Triclinic CaCo2Si2O8 from first principles

The starting structure is that of BaAl2Si2O8 (P-3m1), with Al replaced by Co, and Ba replaced by Ca.

Method
VASP relaxed the atoms and the lattice in PBE+U, with PBE PAW potentials (O, Si, Ca_pv, Co), a 520 eV cutoff, Gaussian smearing of 0.05 eV, U = 3.32 eV on Co d and 5×5×3 k-points along the computed cell's own vectors. r2SCAN was run once at that geometry, with no U, from the same starting spins. The spins are collinear and spin–orbit coupling is left out, so no moment has an orbital part. An atom's moment is the part within a sphere round it, so the atoms' moments needn't add up to the cell's. In a test, such moments on V to Ni lay typically 0.2 to 0.4 μB from measured ordered moments. In a test, a search of spin orders like the one below ended with antiparallel spins for three in four known antiferromagnets, and with parallel ones for seven in eight ferromagnets.

Computing times, on virtual CPUs of a shared Intel Xeon server
Method | k-points | Work | Runs | Total CPU time
PBE+U (VASP) | 5×5×3 | 1 cell of 13 atoms, relaxed | 84 | 22 h
r2SCAN (VASP) | 5×5×3 | 1 cell of 13 atoms, fixed geometry | 1 | 30 min
A total includes any relaxation, mostly from another method's geometry, and further runs for band edges, spin states, other properties or references, whose cells and meshes can differ.

The PBE+U formation energy is against the pure elements, each relaxed by the same method but with no U on Co. It includes the fitted corrections of Wang et al. (2021) that the Materials Project uses: −0.687 eV for each O and −1.638 eV for each Co. In a test on known compounds, such values lay typically 0.05 eV per atom from measured enthalpies, and over 0.18 in one case of ten. It doesn't show whether the crystal is stable against other compounds.

Structure
The crystal is triclinic (P1). Its 13-atom cell in JSON:
{"lattice_angstrom": [[5.2686, -0.0768, 0.2095], [-2.7008, 4.6517, -0.4502], [0.2976, -0.5665, 7.7343]], "species": ["O", "O", "O", "O", "O", "O", "O", "O", "Si", "Si", "Ca", "Co", "Co"], "fractional": [[0.9624, 0.6619, 0.8165], [0.3661, 0.4123, 0.7932], [0.6063, 0.0781, 0.8116], [0.028, 0.514, 0.1876], [0.3986, 0.3398, 0.186], [0.6146, 0.9181, 0.1938], [0.3729, 0.6674, 0.4788], [0.689, 0.3234, 0.5256], [0.6491, 0.3672, 0.7368], [0.3534, 0.62, 0.2651], [0.9834, 0.0879, 0.9791], [0.3096, 0.6955, 0.7063], [0.6594, 0.2885, 0.2967]]}

Spin moments in μB, in the same order of atoms:
PBE+U: 0.16 0.14 0.15 0.15 0.19 0.15 0.26 0.24 0.02 0.02 0.02 3.06 3.07
r2SCAN: 0.17 0.15 0.17 0.16 0.21 0.16 0.28 0.26 0.02 0.02 0.01 3.02 3.02

Results
Property | Method and value
Net spin moment of the 13-atom cell | PBE+U gives 8.00 μB, r2SCAN gives 8.00 μB
Formation energy | PBE+U gives −2.501 eV/atom
Volume | PBE+U gives 14.36 Å³ per atom

In PBE+U the state given has parallel spins, and a gap at the computed k-points. Its spins started with sizes of 4 μB on Co. The crystal was first relaxed from a start with parallel spins, and two other patterns of signs were then tried at that geometry. The first state was taken further. The nearest other had antiparallel spins that cancel, and lay within 1 meV per atom of Co of it, above or below. So small a difference leaves the true order open. While the symmetry was kept, the lowest of these states had partly filled d levels and no gap. So it was relaxed again with no symmetry, which lets the d orbitals fill otherwise. That lowered it by 195 meV per atom, and gave the structure and values here. The orders weren't compared again. Any distortions of under 0.02 Å were then averaged out. The crystal started in the space group P-3m1 and ended in P1. That change may belong to this one state at 0 K, and need not be seen in a sample.